Monoclinic PbHg3Se2Te2 from first principles

This crystal was built from PbCd3Se2Te2 (Pm; itself made from CdSe by substitution) by replacing Cd by Hg.

The geometry is from PBE (VASP, 450 eV cutoff) under symmetry constraints. Single-point runs followed with the hybrid HSE06@PBE (GPAW). Values from the machine-learned potential SevenNet-l3i5 follow a separate relaxation.

Computing times, on virtual CPUs of a shared server
Method | k-points | One run
PBE (VASP) | 3×5×2 | not given
SCAN (GPAW) | 3×5×2 | 78 min on 8 CPUs
HSE06@PBE (GPAW) | 2×3×1 | 8.1 min on 6 CPUs
SevenNet-l3i5 | n/a | under 1 s on 1 CPU
One run is the wall time to compute the 16-atom cell from scratch, at fixed geometry with those k-points, plus any analysis of its bands, orbitals and charges, which differs between methods.

A machine-learned potential finds that this structure, once disturbed, distorts and gains at least 15 meV per atom. Spin-orbit coupling is left out of the properties listed below, though the crystal holds Hg, Pb and Te.

The crystal is monoclinic (Pm). Its primitive cell in POSCAR format:
PbHg3Se2Te2
1.0
-0.9096 7.7512 0
0 0 4.6408
15.9491 0.0002 0
Se Hg Te Pb
4 6 4 2
Direct
0.1712 0.5 0.0445
0.1791 0 0.5528
0.9579 0 0.8205
0.4665 0.5 0.8354
0.9996 0 0.992
0.5047 0.5 0.0112
0.7191 0 0.2582
0.217 0.5 0.213
0.0118 0.5 0.4918
0.7758 0.5 0.7734
0.6916 0 0.071
0.3737 0 0.2904
0.9181 0.5 0.3121
0.7144 0.5 0.5908
0.5104 0 0.4932
0.2889 0 0.7497

Property | PBE | HSE06@PBE | SevenNet-l3i5
Band gap (eV) | 0.23 | 0.78 | n/a
Formation energy (eV/atom) | −0.198 | n/a | −0.218
Volume per atom (Å³) | 35.86 | n/a | 36.26

The PBE gap is so narrow that the bands may be crossed or inverted. Local-orbital LDA in the program CP2K disagrees on the volume per atom, giving 31.41 Å³.

At 0 K, SevenNet-l3i5 finds a vibration that is very soft or unstable.